Relaxed structures: SiS2

The outermost plane of S on both faces of a (010) film of SiS2 was replaced by O, Se or Te. The film has 18 atoms in its cell. They relaxed, at the in-plane lattice that an earlier step gave it.

A (010) film of SiS2, about 12 Å thick, relaxed in PBEsol:
18
Lattice="5.7318 0 0 0 5.828 0 0 0 22.8582" pbc="T T F"
S 0.762 0.612 6.051
S 3.614 2.499 6.737
Si 5.663 2.048 7.072
S 0.707 3.458 8.433
Si 2.854 3.296 8.562
S 3.546 5.329 8.665
S 3.549 2.416 10.378
S 0.706 0.327 10.505
Si 2.856 0.389 10.475
Si 5.722 5.439 12.383
S 3.572 5.501 12.353
S 0.684 3.412 12.48
S 0.68 0.499 14.194
Si 5.72 2.532 14.296
S 3.573 2.37 14.426
Si 2.797 3.78 15.787
S 0.748 3.329 16.122
S 3.628 5.216 16.807

A (010) film of SiS2, about 12 Å thick, with O for the outermost S, relaxed in PBEsol:
18
Lattice="5.7318 0 0 0 5.828 0 0 0 23.756" pbc="T T F"
S 3.656 2.415 7.227
O 0.643 0.692 7.371
Si 5.654 1.968 7.808
S 0.751 3.641 8.753
Si 2.855 3.289 9.005
S 3.592 5.301 9.132
S 3.54 2.396 10.821
S 0.709 0.331 10.949
Si 2.859 0.365 10.92
S 3.574 5.497 12.807
Si 5.724 5.463 12.836
S 0.674 3.432 12.935
S 0.726 0.527 14.624
Si 5.721 2.539 14.751
S 3.617 2.187 15.003
Si 2.788 3.86 15.948
O 3.509 5.136 16.385
S 0.79 3.413 16.529

A (010) film of SiS2, about 12 Å thick, with Se for the outermost S, relaxed in PBEsol:
18
Lattice="5.7318 0 0 0 5.828 0 0 0 23.756" pbc="T T F"
Se 0.774 0.558 6.303
S 3.611 2.518 7.177
Si 5.665 2.058 7.472
S 0.704 3.424 8.885
Si 2.855 3.3 9.01
S 3.539 5.336 9.11
S 3.549 2.421 10.827
Si 2.855 0.394 10.924
S 0.705 0.321 10.954
Si 5.721 5.434 12.832
S 3.571 5.507 12.802
S 0.683 3.407 12.929
S 0.673 0.492 14.646
Si 5.721 2.528 14.746
S 3.57 2.404 14.871
Si 2.799 3.77 16.284
S 0.745 3.31 16.579
Se 3.64 5.27 17.453

A (010) film of SiS2, about 12 Å thick, with Te for the outermost S, relaxed in PBEsol:
18
Lattice="5.7318 0 0 0 5.828 0 0 0 23.756" pbc="T T F"
Te 0.781 0.462 5.999
S 3.61 2.546 7.164
Si 5.671 2.074 7.402
S 0.701 3.366 8.894
Si 2.857 3.305 9.008
S 3.527 5.347 9.102
S 3.551 2.428 10.824
Si 2.855 0.401 10.922
S 0.704 0.313 10.955
Si 5.721 5.427 12.834
S 3.57 5.515 12.801
S 0.685 3.4 12.932
S 0.661 0.481 14.654
Si 5.723 2.523 14.748
S 3.567 2.462 14.862
Si 2.805 3.754 16.354
S 0.744 3.282 16.592
Te 3.647 5.366 17.757
